Crystal record: SnPb2S2I2 (C2/m)

This crystal was built from Pb3S2I2 (C2/m) by replacing 33.3% of the Pb by Sn in an ordered pattern.

How was it computed?
We optimised the atoms and lattice with plane-wave r2SCAN in our DFT code, keeping the symmetry. For comparison we relaxed it with the hybrid HSE06 (VASP) and PBEsol (our DFT code).

Computing times, on virtual CPUs of a shared Intel Xeon server
Method | k-points | One run
r2SCAN (our DFT code) | 7×7×3 | 2 min on 1 CPU
PBEsol (our DFT code) | 7×7×3 | 88 s on 1 CPU
r2SCAN+SOC (our DFT code) | 7×7×3 | 2.2 min on 2 CPUs
SCAN+rVV10 (VASP) | 7×7×3 | not given
HISS (our DFT code) | 4×4×2 | 2.4 min on 1 CPU
HSE06 (VASP) | 4×4×2 | not given
RPA@r2SCAN (VASP) | n/a | not given
One run is the wall time to compute the 7-atom cell from scratch, at fixed geometry with those k-points, plus any analysis of its bands, orbitals and charges, which differs between methods. Semilocal runs correct the energies, forces and stresses of HISS (our DFT code) and HSE06 (VASP) for a coarse k-mesh, and a single run's time leaves them out. The RPA's time for a cell covers about twenty starts of its program, on the primitive cell and several k-meshes, which count as one run.

Spin-orbit coupling is left out of the properties listed below, though the crystal holds I and Pb. The formation energy's elemental references include the I2 molecule and the S8 molecule. The HSE06 k-mesh is coarse, which can put its gap about 0.05 eV off.

Where are the atoms?
The crystal is monoclinic (C2/m). Its primitive cell in JSON:
{"lattice_angstrom": [[6.8425, -2.1261, -0.0991], [6.8425, 2.1261, -0.0991], [-1.3911, 0.0, 8.3686]], "species": ["S", "S", "I", "I", "Sn", "Pb", "Pb"], "fractional": [[0.3678, 0.3678, 0.0684], [0.6322, 0.6322, 0.9316], [0.1157, 0.1157, 0.3586], [0.8843, 0.8843, 0.6414], [0.0, 0.0, 0.0], [0.2334, 0.2334, 0.7852], [0.7666, 0.7666, 0.2148]]}

What is known of its stability?
At 0 K, r2SCAN finds it unstable, with imaginary vibration at the zone centre (down to 53i cm⁻¹). Its r2SCAN energy of mixing from Pb3S2I2 and Sn3S2I2 in the C2/m structure is +10 meV/atom. The RPA's numerical error is about 5 meV per atom in a crystal with a clear gap and 15 in one without, or at times three times that, so it doesn't resolve smaller differences. In RPA@r2SCAN (VASP), at the r2SCAN geometry, this crystal's formation energy from the elements is −0.686 eV/atom, and its energy of mixing from Pb3S2I2 and Sn3S2I2 in the C2/m structure is 9.9 meV/atom.

What does the calculation predict?
Method | Band gap (eV) | Formation energy (eV/atom) | Volume per atom (Å³) | Harmonic-mean hole mass (m_e)
r2SCAN | 1.18 | −0.691 | 34.70 | 0.31
HSE06 | 1.48 | −0.583 | 35.07 | n/a
PBEsol | 0.79 | −0.621 | 32.81 | 0.40

In r2SCAN the gap is direct; the valence edge is mainly S p and Sn s; the conduction edge is mainly Sn p and Pb p.